Relaxed structures: Si3CGe2

The amount of As in Si3CGe2 was varied, by putting it in place of one Ge atom (site 4 of 4) in cells of 36, 24 and 12 atoms. In each cell the atoms and the lattice relaxed.

As substituting for Ge (site 4 of 4) in Si3CGe2 (Cm), 8.33% As, relaxed in r2SCAN:
36
Lattice="2.3722 0 -8.2288 -6.7888 -5.463 -0.0215 -6.7888 5.463 -0.0215" pbc="T T T"
Ge -0.858 -1.821 -7.807
Ge -7.633 -0.003 -7.819
Ge -0.844 1.824 -7.797
C -3.857 -3.644 -7.488
C -3.857 0.003 -7.488
C -3.864 3.642 -7.49
Si -4.033 -1.821 -6.552
Si -10.8 -0.012 -6.549
Si -4.011 1.833 -6.527
Si -7.282 -3.638 -5.497
Si -7.282 -0.004 -5.497
Si -7.267 3.642 -5.516
Ge -5.91 -1.821 -5.076
Ge 0.872 0.007 -5.052
Ge -5.917 1.814 -5.073
As -2.645 -1.821 -4.559
Ge -9.442 -0.01 -4.598
Ge -2.654 1.831 -4.577
Si -9.752 -1.821 -3.118
Si -2.952 0.036 -3.093
Si -9.741 1.785 -3.115
Si -12.261 -0.011 -2.758
Si -5.478 -1.821 -2.737
Si -5.472 1.832 -2.737
C -4.651 -3.635 -2.198
C -4.651 -0.007 -2.198
C -4.663 3.642 -2.183
Ge -7.697 -1.821 -1.861
Ge -7.689 1.827 -1.851
Ge -0.9 -0.006 -1.83
Si -7.755 -3.637 -0.428
Si -7.755 -0.005 -0.428
Si -7.755 3.642 -0.417
Si -4.54 -3.648 -0.267
Si -4.54 0.006 -0.267
Si -4.545 3.642 -0.261

As substituting for Ge (site 4 of 4) in Si3CGe2 (Cm), 8.33% As, relaxed in PBEsol:
36
Lattice="2.3671 0 -8.1943 -6.7768 -5.4496 -0.0221 -6.7768 5.4496 -0.0221" pbc="T T T"
Ge -0.859 -1.817 -7.759
Ge -7.618 -0.003 -7.77
Ge -0.841 1.82 -7.748
C -3.848 -3.64 -7.46
C -3.848 0.007 -7.46
C -3.858 3.633 -7.465
Si -4.016 -1.817 -6.563
Si -10.773 -0.012 -6.562
Si -3.996 1.829 -6.54
Si -7.258 3.633 -5.464
Si -7.271 -3.63 -5.444
Si -7.271 -0.003 -5.444
Ge -5.876 -1.817 -5.061
Ge -5.882 1.81 -5.057
Ge 0.895 0.006 -5.035
Ge -9.45 -0.014 -4.586
Ge -2.673 1.83 -4.564
As -2.665 -1.817 -4.541
Si -9.751 -1.817 -3.094
Si -2.961 0.039 -3.074
Si -9.738 1.778 -3.096
Si -5.448 -1.817 -2.721
Si -12.217 -0.009 -2.742
Si -5.44 1.826 -2.72
C -4.654 -3.627 -2.185
C -4.654 -0.006 -2.185
C -4.666 3.633 -2.168
Ge -7.681 -1.817 -1.872
Ge -7.672 1.822 -1.865
Ge -0.895 -0.006 -1.843
Si -7.742 -3.629 -0.423
Si -7.742 -0.005 -0.423
Si -7.746 3.633 -0.414
Si -4.541 -3.641 -0.266
Si -4.541 0.008 -0.266
Si -4.547 3.633 -0.258

As substituting for Ge (site 4 of 4) in Si3CGe2 (Cm), 12.5% As, relaxed in r2SCAN:
24
Lattice="-6.7757 -1.8319 -0.0225 0.0013 7.323 -0.0006 2.3666 3.6625 -8.2079" pbc="T T T"
Ge -0.864 5.494 -7.798
Ge -0.848 9.154 -7.772
C -3.852 3.675 -7.472
C -3.853 7.31 -7.461
Si -4.014 1.834 -6.531
Si -4.033 5.489 -6.544
Si -0.48 5.493 -5.485
Si -0.49 9.158 -5.456
Ge 0.868 3.662 -5.038
Ge 0.865 7.329 -5.028
Ge -2.658 1.827 -4.579
As -2.647 5.49 -4.545
Si -2.947 3.623 -3.083
Si -2.946 7.356 -3.081
Si -5.44 1.834 -2.729
Si -5.451 5.487 -2.717
C -4.642 -0.018 -2.196
C -4.64 3.677 -2.19
Ge -0.889 3.67 -1.836
Ge -0.891 7.314 -1.814
Si -0.967 1.841 -0.408
Si -0.965 5.482 -0.395
Si -4.532 -0.009 -0.269
Si -4.535 3.671 -0.262

As substituting for Ge (site 4 of 4) in Si3CGe2 (Cm), 12.5% As, relaxed in PBEsol:
24
Lattice="-6.7627 -1.8264 -0.023 -0.0002 7.3065 0.0011 2.3613 3.6518 -8.173" pbc="T T T"
Ge -0.865 5.479 -7.755
Ge -0.85 9.131 -7.722
C -3.844 3.667 -7.442
C -3.848 7.291 -7.429
Si -3.998 1.829 -6.545
Si -4.021 5.475 -6.545
Si -0.486 5.472 -5.437
Si -0.488 9.136 -5.401
Ge 0.893 3.65 -5.021
Ge 0.877 7.304 -5.009
Ge -2.675 1.827 -4.57
As -2.667 5.484 -4.524
Si -2.955 3.615 -3.064
Si -2.952 7.348 -3.057
Si -5.403 1.83 -2.712
Si -5.424 5.476 -2.699
C -4.645 -0.018 -2.183
C -4.641 3.67 -2.174
Ge -0.881 3.662 -1.85
Ge -0.887 7.297 -1.816
Si -0.967 1.841 -0.404
Si -0.968 5.465 -0.39
Si -4.531 -0.01 -0.267
Si -4.536 3.664 -0.256

As substituting for Ge (site 4 of 4) in Si3CGe2 (Cm), 25% As, relaxed in r2SCAN:
12
Lattice="0 -3.674 0 -6.7486 -1.837 -0.0698 2.2995 0 -8.2104" pbc="T T T"
Ge -0.936 -1.837 -7.815
C -3.898 -3.674 -7.507
Si -4.08 -1.837 -6.63
Si -0.534 -1.837 -5.504
Ge 0.802 -3.674 -5.029
As -2.701 -1.837 -4.58
Si -2.909 -3.674 -3.065
Si -5.409 -1.837 -2.773
C -4.617 -3.674 -2.242
Ge -0.868 -3.674 -1.815
Si -0.969 -1.837 -0.394
Si -4.525 -3.674 -0.31

As substituting for Ge (site 4 of 4) in Si3CGe2 (Cm), 25% As, relaxed in PBEsol:
12
Lattice="0 -3.656 0 -6.7414 -1.828 -0.0761 2.2891 0 -8.187" pbc="T T T"
Ge -0.947 -1.828 -7.786
C -3.901 -3.656 -7.494
Si -4.075 -1.828 -6.643
Si -0.547 -1.828 -5.469
Ge 0.813 -3.656 -5.019
As -2.728 -1.828 -4.574
Si -2.91 -3.656 -3.048
Si -5.382 -1.828 -2.769
C -4.621 -3.656 -2.239
Ge -0.859 -3.656 -1.824
Si -0.971 -1.828 -0.389
Si -4.529 -3.656 -0.316
